Crystal record: Ba2FeTaO6 (Fm-3m)

The starting structure is Materials Project mp-1205671.

Method
VASP relaxed the atoms and the lattice in PBE+U, with PBE PAW potentials (O, Fe_pv, Ba_sv_GW, Ta_pv), a 520 eV cutoff, Gaussian smearing of 0.05 eV, U = 5.3 eV on Fe d and 5×5×5 k-points along the computed cell's own vectors. r2SCAN was run once at that geometry, with no U, from the same starting spins. The spins are collinear and spin–orbit coupling is left out, so no moment has an orbital part. An atom's moment is the part within a sphere round it, so the atoms' moments needn't add up to the cell's. In a test, such moments on V to Ni lay typically 0.2 to 0.4 μB from measured ordered moments. In a test, a search of spin orders like the one below ended with antiparallel spins for three in four known antiferromagnets, and with parallel ones for seven in eight ferromagnets.

Computing times, on virtual CPUs of a shared server
Method | k-points | Work | Runs | Total CPU time
PBE+U (VASP) | 5×5×5 | 1 cell of 20 atoms, relaxed | 7 | 2.5 h
r2SCAN (VASP) | 5×5×5 | 1 cell of 20 atoms, fixed geometry | 1 | 64 min
A total includes any relaxation, mostly from another method's geometry, and further runs for band edges, spin states, other properties or references, whose cells and meshes can differ.

The PBE+U formation energy is against the pure elements, each relaxed by the same method but with no U on Fe. It includes the fitted corrections of Wang et al. (2021) that the Materials Project uses: −0.687 eV for each O and −2.256 eV for each Fe. In a test on known compounds, such values lay typically 0.05 eV per atom from measured enthalpies, and over 0.18 in one case of ten. It doesn't show whether the crystal is stable against other compounds.

Structure
The crystal is cubic (Fm-3m). Its 20-atom cell in POSCAR format:
Ba2FeTaO6
1.0
-4.0872 4.0872 0
4.0872 0 4.0872
4.0872 8.1744 -4.0872
O Fe Ba Ta
12 2 4 2
Direct
0.7464 0.6196 0.1268
0.2536 0.8804 0.3732
0.7464 0.1268 0.1268
0.2536 0.3732 0.3732
0.7464 0.3732 0.3732
0.2536 0.1268 0.1268
0.7464 0.1196 0.6268
0.2536 0.3804 0.8732
0.7464 0.6268 0.6268
0.2536 0.8732 0.8732
0.7464 0.8732 0.8732
0.2536 0.6268 0.6268
0 0 0
0 0.5 0.5
0.25 0.625 0.125
0.75 0.875 0.375
0.25 0.125 0.625
0.75 0.375 0.875
0.5 0.25 0.25
0.5 0.75 0.75

Spin moments in μB, in the same order of atoms:
PBE+U: 0.07 −0.07 0.07 −0.07 −0.07 0.07 −0.07 0.07 −0.07 0.07 0.07 −0.07 4.30 −4.30 0.00 0.00 0.00 0.00 0.00 0.00
r2SCAN: 0.10 −0.10 0.10 −0.10 −0.10 0.10 −0.10 0.10 −0.10 0.10 0.10 −0.10 4.13 −4.13 0.00 0.00 0.00 0.00 0.00 0.00

Results
Property | Method and value
Net spin moment of the 20-atom cell | PBE+U gives 0.00 μB, r2SCAN gives 0.00 μB
Formation energy | PBE+U gives −3.046 eV/atom
Volume | PBE+U gives 13.66 Å³ per atom

In PBE+U the state given has antiparallel spins that cancel, and a gap at the computed k-points. Its spins started with sizes of 5 μB on Fe. The cell was doubled to hold this order. The crystal was first relaxed from a start with parallel spins, and two other patterns of signs were then tried at that geometry. The lower lay 21 meV per atom of Fe below the first state, so it was relaxed in its turn and is the one given. The first had parallel spins, with a net moment of 10.00 μB for this cell. An order that wasn't tried may lie lower. The relaxation kept the symmetry of the atoms and their starting spins. Any distortions of under 0.02 Å were then averaged out.